Computed properties of Hf2TiNbN4 (I-4m2)

The starting structure is that of NbN (Fm-3m), with 1/2 of the Nb replaced by Hf and 1/4 of the Nb replaced by Ti in one ordered arrangement.

Method
Our DFT code relaxed the cell in PBEsol, with our DFT code's soft PAW datasets, plane waves to 420 eV, Gaussian smearing of 0.1 eV. A copy was also relaxed with the machine-learned potential PET-MAD-S 1.6 and RPBE (VASP).

Computing times, on virtual CPUs of a shared Intel Xeon (Granite Rapids) server
Method | k-points | One run
PBEsol (our DFT code) | 11×11×11 | 2.3 min on 1 CPU
RPBE (VASP) | 11×11×11 | not given
r2SCAN (our DFT code) | 11×11×11 | 3 min on 1 CPU
PET-MAD-S 1.6 | n/a | under 1 s on 1 CPU
One run is the wall time to compute the 8-atom cell from scratch, at fixed geometry with those k-points, plus any analysis of its bands, orbitals and charges, which differs between methods.

The density of states is a broadened average over interpolated bands, and can be 20% or more from the value at the Fermi level itself.

Properties
Formation energy (eV/atom): PBEsol gives −1.700, PET-MAD-S 1.6 gives −1.743, RPBE gives −1.347
Volume per atom (Å³): PBEsol gives 10.72, PET-MAD-S 1.6 gives 10.95, RPBE gives 11.25
Bulk modulus (GPa): PBEsol gives 295
Density of states at E_F (states/eV per atom): PBEsol gives 0.41, RPBE gives 0.45
Shear modulus (GPa): PBEsol gives 168
Debye temperature from elasticity (K): PBEsol gives 595
Highest phonon at Γ (cm⁻¹): PBEsol gives 574, PET-MAD-S 1.6 gives 546

It has no band gap in PBEsol, and the states at the Fermi level are mainly Ti d, Nb d and Hf d.

Stability
At 0 K, PET-MAD-S 1.6 finds it unstable, with imaginary vibration at the zone centre (down to 38i cm⁻¹).

Structure
Tetragonal, I-4m2 (No. 119), with a = 4.413 Å, c = 8.806 Å
N 4e (0, 0, 0.246), 4f (0, 1/2, 0.002)
Ti 2a (0, 0, 0)
Nb 2d (1/2, 0, 1/4)
Hf 2b (0, 0, 1/2), 2c (0, 1/2, 1/4)